Relaxed structures: Ge3SiO8

In Ge3SiO8, a fraction x of the Ge atoms was replaced by Zr. Every composition used one cell of 12 atoms with 3 of these sites, and the atoms and the lattice relaxed.

ZrGe2SiO8 (Pm), relaxed in r2SCAN (VASP):
{"group": "Pm", "cell": {"a": 4.463, "b": 2.924, "c": 9.019, "beta": 90.65}, "sites": [["Ge", "1a", 0.0015, 0, 0.516], ["Ge", "1b", 0.5012, 0.5, 0.7571], ["O", "1a", 0.2674, 0, 0.1295], ["O", "1a", 0.3149, 0, 0.66], ["O", "1a", 0.7036, 0, 0.8519], ["O", "1a", 0.715, 0, 0.3569], ["O", "1b", 0.1859, 0.5, 0.8966], ["O", "1b", 0.1882, 0.5, 0.4201], ["O", "1b", 0.8063, 0.5, 0.6099], ["O", "1b", 0.8192, 0.5, 0.0734], ["Si", "1a", 0.9985, 0, 0.9856], ["Zr", "1b", 0.4983, 0.5, 0.2429]]}

ZrGe2SiO8 (Pm), relaxed in PBEsol (VASP):
{"group": "Pm", "cell": {"a": 4.471, "b": 2.926, "c": 9.03, "beta": 90.58}, "sites": [["Ge", "1a", 0.0017, 0, 0.5154], ["Ge", "1b", 0.5012, 0.5, 0.7571], ["O", "1a", 0.268, 0, 0.1306], ["O", "1a", 0.3157, 0, 0.6598], ["O", "1a", 0.7029, 0, 0.8521], ["O", "1a", 0.714, 0, 0.3559], ["O", "1b", 0.185, 0.5, 0.8971], ["O", "1b", 0.1892, 0.5, 0.4195], ["O", "1b", 0.8071, 0.5, 0.6096], ["O", "1b", 0.8183, 0.5, 0.0739], ["Si", "1a", 0.9984, 0, 0.9861], ["Zr", "1b", 0.4985, 0.5, 0.2428]]}
